Relaxed structures: ThSiS

In ThSiS, one S atom in 10 was replaced by O, P or Cl. All runs used one cell of 30 atoms, in which the atoms and the lattice relaxed.

O substituting for S in ThSiS (I4/mmm), 1 in 10, relaxed in r2SCAN:
{"group": "I4", "cell": {"a": 8.644, "c": 17.296}, "sites": [["O", "2a", 0, 0, 0.0689], ["S", "2a", 0, 0, 0.7103], ["S", "8c", 0.0956, 0.6983, 0.5886], ["S", "8c", 0.0985, 0.7082, 0.2112], ["Si", "4b", 0, 0.5, 0.4019], ["Si", "8c", 0.1029, 0.2019, 0.8987], ["Si", "8c", 0.105, 0.2109, 0.4026], ["Th", "2a", 0, 0, 0.2729], ["Th", "2a", 0, 0, 0.535], ["Th", "8c", 0.0938, 0.7164, 0.039], ["Th", "8c", 0.0977, 0.6992, 0.7622]]}

O substituting for S in ThSiS (I4/mmm), 1 in 10, relaxed in PBEsol:
{"group": "I4", "cell": {"a": 8.553, "c": 16.992}, "sites": [["O", "2a", 0, 0, 0.0726], ["S", "2a", 0, 0, 0.7115], ["S", "8c", 0.0949, 0.6972, 0.5877], ["S", "8c", 0.0994, 0.7054, 0.212], ["Si", "4b", 0, 0.5, 0.4023], ["Si", "8c", 0.1015, 0.2017, 0.8988], ["Si", "8c", 0.102, 0.2054, 0.4018], ["Th", "2a", 0, 0, 0.2657], ["Th", "2a", 0, 0, 0.5387], ["Th", "8c", 0.0954, 0.7159, 0.0407], ["Th", "8c", 0.0985, 0.6992, 0.7607]]}

P substituting for S in ThSiS (I4/mmm), 1 in 10, relaxed in r2SCAN:
{"group": "I4", "cell": {"a": 8.743, "c": 17.288}, "sites": [["P", "2a", 0, 0, 0.0864], ["S", "2a", 0, 0, 0.7122], ["S", "8c", 0.1001, 0.7009, 0.5888], ["S", "8c", 0.1002, 0.6975, 0.2123], ["Si", "4b", 0, 0.5, 0.4], ["Si", "8c", 0.0996, 0.1977, 0.3994], ["Si", "8c", 0.1001, 0.2012, 0.8998], ["Th", "2a", 0, 0, 0.2582], ["Th", "2a", 0, 0, 0.5378], ["Th", "8c", 0.0994, 0.7019, 0.0383], ["Th", "8c", 0.1007, 0.7001, 0.7627]]}

P substituting for S in ThSiS (I4/mmm), 1 in 10, relaxed in PBEsol:
{"group": "I4", "cell": {"a": 8.645, "c": 17.018}, "sites": [["P", "2a", 0, 0, 0.2854], ["S", "2a", 0, 0, 0.9128], ["S", "8c", 0.1001, 0.6977, 0.4131], ["S", "8c", 0.1003, 0.7008, 0.788], ["Si", "4b", 0, 0.5, 0.1], ["Si", "8c", 0.0997, 0.198, 0.5994], ["Si", "8c", 0.1002, 0.201, 0.1], ["Th", "2a", 0, 0, 0.4566], ["Th", "2a", 0, 0, 0.7398], ["Th", "8c", 0.0996, 0.7012, 0.2403], ["Th", "8c", 0.1007, 0.7001, 0.9606]]}

Cl substituting for S in ThSiS (I4/mmm), 1 in 10, relaxed in r2SCAN:
{"group": "I4", "cell": {"a": 8.765, "c": 17.179}, "sites": [["Cl", "2a", 0, 0, 0.0898], ["S", "2a", 0, 0, 0.7113], ["S", "8c", 0.0992, 0.7033, 0.2109], ["S", "8c", 0.1009, 0.7002, 0.588], ["Si", "4b", 0, 0.5, 0.3993], ["Si", "8c", 0.1, 0.1984, 0.9006], ["Si", "8c", 0.1013, 0.2031, 0.4006], ["Th", "2a", 0, 0, 0.2703], ["Th", "2a", 0, 0, 0.536], ["Th", "8c", 0.0992, 0.7001, 0.7631], ["Th", "8c", 0.1013, 0.6945, 0.0354]]}

Cl substituting for S in ThSiS (I4/mmm), 1 in 10, relaxed in PBEsol:
{"group": "I4", "cell": {"a": 8.656, "c": 16.933}, "sites": [["Cl", "2a", 0, 0, 0.0889], ["S", "2a", 0, 0, 0.7122], ["S", "8c", 0.0993, 0.7031, 0.2116], ["S", "8c", 0.1009, 0.7001, 0.5872], ["Si", "4b", 0, 0.5, 0.3994], ["Si", "8c", 0.1, 0.1988, 0.9005], ["Si", "8c", 0.101, 0.2024, 0.4006], ["Th", "2a", 0, 0, 0.2675], ["Th", "2a", 0, 0, 0.5385], ["Th", "8c", 0.0992, 0.7, 0.7609], ["Th", "8c", 0.1012, 0.6951, 0.0378]]}
